Computed properties of CeFeGe2 (Cmcm)

This crystal was built from CeFeSi2 (Cmcm) by replacing Si by Ge.

Method
Our DFT code relaxed the cell in r2SCAN, with our DFT code's soft PAW datasets, plane waves to 500 eV, Gaussian smearing of 0.1 eV. A copy was also relaxed with the hybrid HSE06 (our DFT code), PBEsol (GPAW) and the machine-learned potential PET-OMat-S.

Computing times, on virtual CPUs of a shared AMD EPYC server
Method | k-points | One run
r2SCAN (our DFT code) | 9×9×9 | 2 min on 2 CPUs
r2SCAN (VASP) | 9×9×9 | not given
PBEsol (GPAW) | 9×9×9 | not given
MGGAC (VASP) | 9×9×9 | not given
r2SCAN (our DFT code, second run) | 9×9×9 | 97 s on 6 CPUs
HSE06 (our DFT code) | 7×7×7 | 2.8 min on 16 CPUs
HISS (our DFT code) | 7×7×7 | 7 min on 16 CPUs
PET-OMat-S | n/a | under 1 s on 1 CPU
One run is the wall time to compute the 8-atom cell from scratch, at fixed geometry with those k-points, plus any analysis of its bands, orbitals and charges, which differs between methods.

A machine-learned potential finds that this structure, once disturbed, distorts and gains at least 30 meV per atom. The properties listed below are for a state with no moment on Fe. HSE06 tends to make a metal's bands too wide and its moments too large, so a GGA is often nearer to measurement. The density of states is a broadened average over interpolated bands, and can be 20% or more from the value at the Fermi level itself. A review of the runs doubts the density of states, as the average over energy may be far from the value at the Fermi level itself, and can even change the other way. A review of the runs doubts the density of states from HSE06 (our DFT code) and HISS (our DFT code), as the k-mesh, or the interpolation on it, may be too coarse.

Structure
Orthorhombic, Cmcm (No. 63), with a = 4.154 Å, b = 16.806 Å, c = 4.163 Å
Ge 4c (0, 0.4568, 1/4), 4c (0, 1/4, 3/4)
Fe 4c (0, 0.3218, 1/4)
Ce 4c (0, 0.1125, 1/4)

Properties
Method | Formation energy (eV/atom) | Volume per atom (Å³) | Density of states at E_F (states/eV per atom)
r2SCAN | −0.380 | 18.17 | 1.22
HSE06 | −0.194 | 17.63 | 0.64
PBEsol | −0.554 | 17.81 | 1.33
PET-OMat-S | −0.513 | 18.54 | n/a

It has no band gap in r2SCAN, and the states at the Fermi level are mainly Ce f and Fe d. It has none in HSE06 or HISS either. Local-orbital PBEsol in the program CP2K has no result, as it didn't converge within the allowed steps.

Stability
At 0 K, PET-OMat-S finds it unstable, with imaginary vibration at the zone centre (down to 33i cm⁻¹).